Relaxed structures: TiRu6Al5

One point defect at a time was put into TiRu6Al5: Al vacancy (site 1 of 3); Ti-on-Al antisite (site 1 of 3); Ru vacancy (next to 8 Al). The perfect cell has 24 atoms. Its lattice was held, and the atoms relaxed.

TiRu6Al5 (I4/mmm), relaxed in SOGGA11 (VASP):
{"group": "I4/mmm", "cell": {"a": 4.269, "c": 18.019}, "sites": [["Al", "2a", 0, 0, 0], ["Al", "4e", 0, 0, 0.1678], ["Al", "4e", 0, 0, 0.3317], ["Ru", "4d", 0, 0.5, 0.25], ["Ru", "8g", 0, 0.5, 0.0854], ["Ti", "2b", 0, 0, 0.5]]}

A neutral Al vacancy (site 1 of 3) in TiRu6Al5 (I4/mmm), 24-atom cell, relaxed in r2SCAN (VASP):
{"group": "Cmmm", "cell": {"a": 6.004, "b": 17.934, "c": 6.004}, "sites": [["Al", "2c", 0, 0.5, 0.5], ["Al", "4i", 0, 0.1694, 0], ["Al", "4i", 0, 0.3306, 0], ["Al", "4j", 0, 0.1675, 0.5], ["Al", "4j", 0, 0.3365, 0.5], ["Ru", "8m", 0.25, 0.25, 0.2544], ["Ru", "16r", 0.2456, 0.0837, 0.2438], ["Ti", "2b", 0, 0.5, 0], ["Ti", "2d", 0, 0, 0.5]]}

A neutral Al vacancy (site 1 of 3) in TiRu6Al5 (I4/mmm), 24-atom cell, relaxed in PBEsol (VASP):
{"group": "Cmmm", "cell": {"a": 5.985, "b": 17.87, "c": 5.985}, "sites": [["Al", "2c", 0, 0.5, 0.5], ["Al", "4i", 0, 0.1691, 0], ["Al", "4i", 0, 0.3311, 0], ["Al", "4j", 0, 0.167, 0.5], ["Al", "4j", 0, 0.3367, 0.5], ["Ru", "8m", 0.25, 0.25, 0.2545], ["Ru", "16r", 0.2451, 0.0831, 0.2433], ["Ti", "2b", 0, 0.5, 0], ["Ti", "2d", 0, 0, 0.5]]}

A neutral Al vacancy (site 1 of 3) in TiRu6Al5 (I4/mmm), 24-atom cell, relaxed in SOGGA11 (VASP):
{"group": "Cmmm", "cell": {"a": 6.037, "b": 18.019, "c": 6.037}, "sites": [["Al", "2c", 0, 0.5, 0.5], ["Al", "4i", 0, 0.1692, 0], ["Al", "4i", 0, 0.3302, 0], ["Al", "4j", 0, 0.1678, 0.5], ["Al", "4j", 0, 0.3365, 0.5], ["Ru", "8m", 0.25, 0.25, 0.2544], ["Ru", "16r", 0.2458, 0.0843, 0.2439], ["Ti", "2b", 0, 0.5, 0], ["Ti", "2d", 0, 0, 0.5]]}

A neutral Ti-on-Al antisite (site 1 of 3) in TiRu6Al5 (I4/mmm), 24-atom cell, relaxed in r2SCAN (VASP):
{"group": "Cmmm", "cell": {"a": 6.004, "b": 17.934, "c": 6.004}, "sites": [["Al", "2c", 0, 0.5, 0.5], ["Al", "4i", 0, 0.1671, 0], ["Al", "4i", 0, 0.332, 0], ["Al", "4j", 0, 0.1685, 0.5], ["Al", "4j", 0, 0.3309, 0.5], ["Ru", "8m", 0.25, 0.25, 0.2487], ["Ru", "16r", 0.2489, 0.4153, 0.2516], ["Ti", "2a", 0, 0, 0], ["Ti", "2b", 0, 0.5, 0], ["Ti", "2d", 0, 0, 0.5]]}

A neutral Ti-on-Al antisite (site 1 of 3) in TiRu6Al5 (I4/mmm), 24-atom cell, relaxed in PBEsol (VASP):
{"group": "Cmmm", "cell": {"a": 5.985, "b": 17.87, "c": 5.985}, "sites": [["Al", "2c", 0, 0.5, 0.5], ["Al", "4i", 0, 0.1668, 0], ["Al", "4i", 0, 0.3324, 0], ["Al", "4j", 0, 0.1681, 0.5], ["Al", "4j", 0, 0.3314, 0.5], ["Ru", "8m", 0.25, 0.25, 0.2488], ["Ru", "16r", 0.2492, 0.4157, 0.2513], ["Ti", "2a", 0, 0, 0], ["Ti", "2b", 0, 0.5, 0], ["Ti", "2d", 0, 0, 0.5]]}

A neutral Ti-on-Al antisite (site 1 of 3) in TiRu6Al5 (I4/mmm), 24-atom cell, relaxed in SOGGA11 (VASP):
{"group": "Cmmm", "cell": {"a": 6.037, "b": 18.019, "c": 6.037}, "sites": [["Al", "2c", 0, 0.5, 0.5], ["Al", "4i", 0, 0.1669, 0], ["Al", "4i", 0, 0.3318, 0], ["Al", "4j", 0, 0.1689, 0.5], ["Al", "4j", 0, 0.3303, 0.5], ["Ru", "8m", 0.25, 0.25, 0.2482], ["Ru", "16r", 0.2483, 0.4148, 0.2522], ["Ti", "2a", 0, 0, 0], ["Ti", "2b", 0, 0.5, 0], ["Ti", "2d", 0, 0, 0.5]]}

A neutral Ru vacancy (next to 8 Al) in TiRu6Al5 (I4/mmm), 24-atom cell, relaxed in r2SCAN (VASP):
{"group": "C222", "cell": {"a": 6.004, "b": 17.934, "c": 6.004}, "sites": [["Al", "4k", 0.25, 0.25, 0.7498], ["Al", "8l", 0.2497, 0.418, 0.7498], ["Al", "8l", 0.2499, 0.4183, 0.2508], ["Ru", "2a", 0, 0, 0], ["Ru", "2b", 0, 0.5, 0], ["Ru", "2c", 0, 0.5, 0.5], ["Ru", "4g", 0, 0.1637, 0], ["Ru", "4g", 0, 0.3346, 0], ["Ru", "4h", 0, 0.164, 0.5], ["Ru", "4h", 0, 0.3363, 0.5], ["Ti", "4k", 0.25, 0.25, 0.249]]}

A neutral Ru vacancy (next to 8 Al) in TiRu6Al5 (I4/mmm), 24-atom cell, relaxed in PBEsol (VASP):
{"group": "C222", "cell": {"a": 5.985, "b": 17.87, "c": 5.985}, "sites": [["Al", "4k", 0.25, 0.25, 0.7498], ["Al", "8l", 0.248, 0.4184, 0.2474], ["Al", "8l", 0.2481, 0.4183, 0.7521], ["Ru", "2a", 0, 0, 0], ["Ru", "2c", 0, 0.5, 0.5], ["Ru", "2d", 0, 0, 0.5], ["Ru", "4g", 0, 0.1636, 0], ["Ru", "4g", 0, 0.3349, 0], ["Ru", "4h", 0, 0.1649, 0.5], ["Ru", "4h", 0, 0.336, 0.5], ["Ti", "4k", 0.25, 0.25, 0.2518]]}

A neutral Ru vacancy (next to 8 Al) in TiRu6Al5 (I4/mmm), 24-atom cell, relaxed in SOGGA11 (VASP):
{"group": "C222", "cell": {"a": 6.037, "b": 18.019, "c": 6.037}, "sites": [["Al", "4k", 0.25, 0.25, 0.7501], ["Al", "8l", 0.2482, 0.0812, 0.2528], ["Al", "8l", 0.2484, 0.0814, 0.748], ["Ru", "2a", 0, 0, 0], ["Ru", "2b", 0, 0.5, 0], ["Ru", "2c", 0, 0.5, 0.5], ["Ru", "4g", 0, 0.1632, 0], ["Ru", "4g", 0, 0.3355, 0], ["Ru", "4h", 0, 0.1641, 0.5], ["Ru", "4h", 0, 0.3371, 0.5], ["Ti", "4k", 0.25, 0.25, 0.2481]]}
